Ce3In2 (Immm)

This crystal was derived from La3In2 (Immm) by replacing La by Ce.

How was it computed?
We optimised the atoms and lattice with plane-wave PBEsol in VASP, keeping the symmetry. For comparison we relaxed it with the machine-learned potential PET-OMat-S.

Computing times, on virtual CPUs of a shared Intel Xeon server
Method | k-points | One run
PBEsol (VASP) | 9×9×9 | 12 min on 12 CPUs
PET-OMat-S | n/a | under 1 s on 1 CPU
One run is the wall time to compute the 5-atom cell from scratch, at fixed geometry with those k-points, plus any analysis of its bands, orbitals and charges, which differs between methods.

A machine-learned potential finds that this structure, once disturbed, distorts and gains at least 28 meV per atom. Under PBEsol, the cell relaxed in another spin state than its last run found. The relaxed state has a net moment of 0.8 μB per cell, against 2.2, and lies 0.050 eV per cell higher. The last PBEsol run on this cell left a force of 0.10 eV/Å, so it isn't at rest in the electronic state that this run found. The density of states is a broadened average over interpolated bands, and can be 20% or more from the value at the Fermi level itself. The spins were started parallel, and another order may lie lower.

Where are the atoms?
Orthorhombic, Immm (No. 71), with a = 5.144 Å, b = 7.216 Å, c = 7.288 Å
In 4j (0, 1/2, 0.200)
Ce 2a (0, 0, 0), 4h (0, 0.186, 1/2)

What does the calculation predict?
Method | Formation energy (eV/atom) | Spin moment per atom (μB) | Volume per atom (Å³) | Density of states within 0.4 eV of E_F (states/eV per atom)
PBEsol | −0.208 | 0.44 | 27.05 | 4.14
PET-OMat-S | −0.261 | n/a | 29.47 | n/a

It has no band gap in PBEsol, and the states at the Fermi level are mainly Ce f. PBEsol in the program GPAW has no result, as it didn't converge within the allowed steps.

What is known of its stability?
At 0 K, PET-OMat-S finds a vibration that is very soft or unstable.